Relaxed structures: MnSe

One point defect at a time was put into MnSe: Se vacancy; Mn vacancy; N interstitial. The perfect cell has 28 atoms. Its lattice was held, and the atoms relaxed.

A neutral N interstitial in MnSe (R-3m), 28-atom cell, spin-polarized, relaxed in PBEsol (VASP):
29
Lattice="0.015 -2.6382 7.9448 -7.9448 0.015 2.6382 -2.6382 -7.9448 -0.015" pbc="T T T"
N -2.209 -5.832 0.662
Mn -2.429 -5.279 2.488
Se -2.679 -2.631 2.488
Se -2.64 -8.208 2.602
Se -7.839 -8.032 2.586
Mn -5.25 -7.884 2.595
Se -5.019 -5.317 2.575
Mn -5.314 -2.701 2.569
Mn -10.401 -7.7 2.724
Se -7.882 -2.851 2.733
Mn -8.277 -5.471 2.842
Mn -2.683 -7.959 5.071
Se -2.581 -5.226 5.051
Se -5.425 -7.888 5.185
Mn -5.156 -5.254 5.208
Mn -2.62 -2.55 5.152
Se -5.279 -2.666 5.261
Mn -8.015 -8.031 5.403
Se -7.861 -5.396 5.44
Mn -8.079 -2.833 5.467
Se -3.196 -7.354 7.488
Mn -2.382 -4.982 7.822
Se -2.53 -2.505 7.845
Se -5.405 -5.152 7.871
Mn -5.179 -2.566 7.879
Mn -5.592 -7.913 7.996
Se -8.065 -7.92 8.098
Mn -7.955 -5.208 8.12
Se -7.949 -2.584 8.057
